Monoclinic TaReS4 from first principles

This crystal was derived from WMoS4 (Pm; itself made from MoS2 by substitution) by replacing W by Ta, then replacing Mo by Re.

How was it computed?
Structure relaxed by PBE+D3(BJ) in the program GPAW. Also run on that structure: r2SCAN+rVV10 (VASP). Relaxed separately: the machine-learned potential PET-OMat-S+D3(BJ).

Computing times, on virtual CPUs of a shared server
Method | k-points | One run
PBE+D3(BJ) (GPAW) | 5×8×4 | 81 s on 2 CPUs
r2SCAN+rVV10 (VASP) | 5×8×4 | not given
PET-OMat-S+D3(BJ) | n/a | under 1 s on 1 CPU
One run is the wall time to compute the 6-atom cell from scratch, at fixed geometry with those k-points, plus any analysis of its bands, orbitals and charges, which differs between methods.

Spin-orbit coupling is left out of the properties listed below, though the crystal holds Re. The formation energy's elemental references include the S8 molecule. In PBE+D3(BJ), the conduction edge lies off the points of symmetry and was only roughly located, which at times puts the electron mass 10% or more off.

What does the calculation predict?
Band gap (eV): PBE+D3(BJ) gives 0.57, r2SCAN+rVV10 gives 0.66
Formation energy (eV/atom): PBE+D3(BJ) gives −1.029, PET-OMat-S+D3(BJ) gives −0.982
Volume per atom (Å³): PBE+D3(BJ) gives 17.58, PET-OMat-S+D3(BJ) gives 17.82
Bulk modulus (GPa): PBE+D3(BJ) gives 63, PET-OMat-S+D3(BJ) gives 65
Harmonic-mean electron mass (m_e): PBE+D3(BJ) gives 0.647, r2SCAN+rVV10 gives 0.648

In PBE+D3(BJ) the gap is indirect; the valence edge is mainly Re d, S p and Ta d; the conduction edge is mainly Re d. Local-orbital LDA in the program PySCF disagrees on the harmonic-mean electron mass, giving 0.475 m_e.

What is known of its stability?
At 0 K, PBE+D3(BJ) finds no imaginary vibration at the zone centre.

Where are the atoms?
The crystal is monoclinic (Pm). Its primitive cell in POSCAR format:
TaReS4
1.0
-5.5071 0 0.0214
0 3.1825 0
1.8582 0 -6.0246
S Re Ta
4 1 1
Direct
0.416 0 0.265
0.2349 0 0.7345
0.928 0.5 0.2577
0.7513 0.5 0.7403
0.0015 0 0.9993
0.5003 0.5 0.9992